Relaxed structures: Mg3Zn5O8

In Mg3Zn5O8, one Zn atom in 15 (site 5 of 5) was replaced by Al, Ga or Ag. All runs used one cell of 48 atoms, in which the atoms and the lattice relaxed.

Mg3Zn5O8 (P3m1), relaxed in PBEsol (VASP):
{"group": "P3m1", "cell": {"a": 3.259, "c": 20.631}, "sites": [["Mg", "1b", "1/3", "2/3", 0.6235], ["Mg", "1c", "2/3", "1/3", 0.2482], ["Mg", "1c", "2/3", "1/3", 0.9987], ["O", "1b", "1/3", "2/3", 0.221], ["O", "1b", "1/3", "2/3", 0.4709], ["O", "1b", "1/3", "2/3", 0.7198], ["O", "1b", "1/3", "2/3", 0.9715], ["O", "1c", "2/3", "1/3", 0.095], ["O", "1c", "2/3", "1/3", 0.3445], ["O", "1c", "2/3", "1/3", 0.5962], ["O", "1c", "2/3", "1/3", 0.8461], ["Zn", "1b", "1/3", "2/3", 0.1252], ["Zn", "1b", "1/3", "2/3", 0.3746], ["Zn", "1b", "1/3", "2/3", 0.8755], ["Zn", "1c", "2/3", "1/3", 0.5002], ["Zn", "1c", "2/3", "1/3", 0.7498]]}

Al substituting for Zn (site 5 of 5) in Mg3Zn5O8 (P3m1), 1 in 15, relaxed in PBEsol (VASP):
{"group": "P31m", "cell": {"a": 5.648, "c": 20.601}, "sites": [["Al", "1a", 0, 0, 0.7492], ["Mg", "1a", 0, 0, 0.2494], ["Mg", "1a", 0, 0, 0], ["Mg", "2b", "1/3", "2/3", 0.2495], ["Mg", "2b", "1/3", "2/3", 0.9983], ["Mg", "3c", 0, 0.3308, 0.6215], ["O", "1a", 0, 0, 0.0953], ["O", "1a", 0, 0, 0.3461], ["O", "1a", 0, 0, 0.5969], ["O", "1a", 0, 0, 0.8364], ["O", "2b", "1/3", "2/3", 0.0941], ["O", "2b", "1/3", "2/3", 0.346], ["O", "2b", "1/3", "2/3", 0.6], ["O", "2b", "1/3", "2/3", 0.8434], ["O", "3c", 0, 0.3036, 0.7207], ["O", "3c", 0, 0.331, 0.9695], ["O", "3c", 0, 0.3336, 0.2216], ["O", "3c", 0, 0.3347, 0.4735], ["Zn", "1a", 0, 0, 0.4992], ["Zn", "2b", "1/3", "2/3", 0.5007], ["Zn", "2b", "1/3", "2/3", 0.7482], ["Zn", "3c", 0, 0.3337, 0.3758], ["Zn", "3c", 0, 0.334, 0.8745], ["Zn", "3c", 0, 0.3342, 0.126]]}

Ga substituting for Zn (site 5 of 5) in Mg3Zn5O8 (P3m1), 1 in 15, relaxed in PBEsol (VASP):
{"group": "P31m", "cell": {"a": 5.655, "c": 20.664}, "sites": [["Ga", "1a", 0, 0, 0.2504], ["Mg", "1a", 0, 0, 0.7511], ["Mg", "1a", 0, 0, 0.9995], ["Mg", "2b", "1/3", "2/3", 0.0005], ["Mg", "2b", "1/3", "2/3", 0.751], ["Mg", "3c", 0, 0.6675, 0.3792], ["O", "1a", 0, 0, 0.1591], ["O", "1a", 0, 0, 0.404], ["O", "1a", 0, 0, 0.6548], ["O", "1a", 0, 0, 0.9041], ["O", "2b", "1/3", "2/3", 0.155], ["O", "2b", "1/3", "2/3", 0.4029], ["O", "2b", "1/3", "2/3", 0.6547], ["O", "2b", "1/3", "2/3", 0.9048], ["O", "3c", 0, 0.6662, 0.5283], ["O", "3c", 0, 0.6665, 0.7783], ["O", "3c", 0, 0.6681, 0.0289], ["O", "3c", 0, 0.6829, 0.2806], ["Zn", "1a", 0, 0, 0.5011], ["Zn", "2b", "1/3", "2/3", 0.2502], ["Zn", "2b", "1/3", "2/3", 0.5006], ["Zn", "3c", 0, 0.6641, 0.1238], ["Zn", "3c", 0, 0.6661, 0.8738], ["Zn", "3c", 0, 0.6666, 0.6252]]}

Ag substituting for Zn (site 5 of 5) in Mg3Zn5O8 (P3m1), 1 in 15, spin-polarized, relaxed in PBEsol (VASP):
{"group": "P31m", "cell": {"a": 5.664, "c": 20.717}, "sites": [["Ag", "1a", 0, 0, 0.2529], ["Mg", "1a", 0, 0, 0.0023], ["Mg", "1a", 0, 0, 0.7516], ["Mg", "2b", "1/3", "2/3", 0.7522], ["Mg", "2b", "1/3", "2/3", 0.9983], ["Mg", "3c", 0, 0.6634, 0.3793], ["O", "1a", 0, 0, 0.1424], ["O", "1a", 0, 0, 0.4044], ["O", "1a", 0, 0, 0.6559], ["O", "1a", 0, 0, 0.9055], ["O", "2b", "1/3", "2/3", 0.1529], ["O", "2b", "1/3", "2/3", 0.4071], ["O", "2b", "1/3", "2/3", 0.6561], ["O", "2b", "1/3", "2/3", 0.9027], ["O", "3c", 0, 0.6303, 0.2835], ["O", "3c", 0, 0.6623, 0.026], ["O", "3c", 0, 0.6675, 0.7786], ["O", "3c", 0, 0.668, 0.5306], ["Zn", "1a", 0, 0, 0.5009], ["Zn", "2b", "1/3", "2/3", 0.2485], ["Zn", "2b", "1/3", "2/3", 0.5023], ["Zn", "3c", 0, 0.6633, 0.1217], ["Zn", "3c", 0, 0.6668, 0.6266], ["Zn", "3c", 0, 0.6689, 0.8742]]}
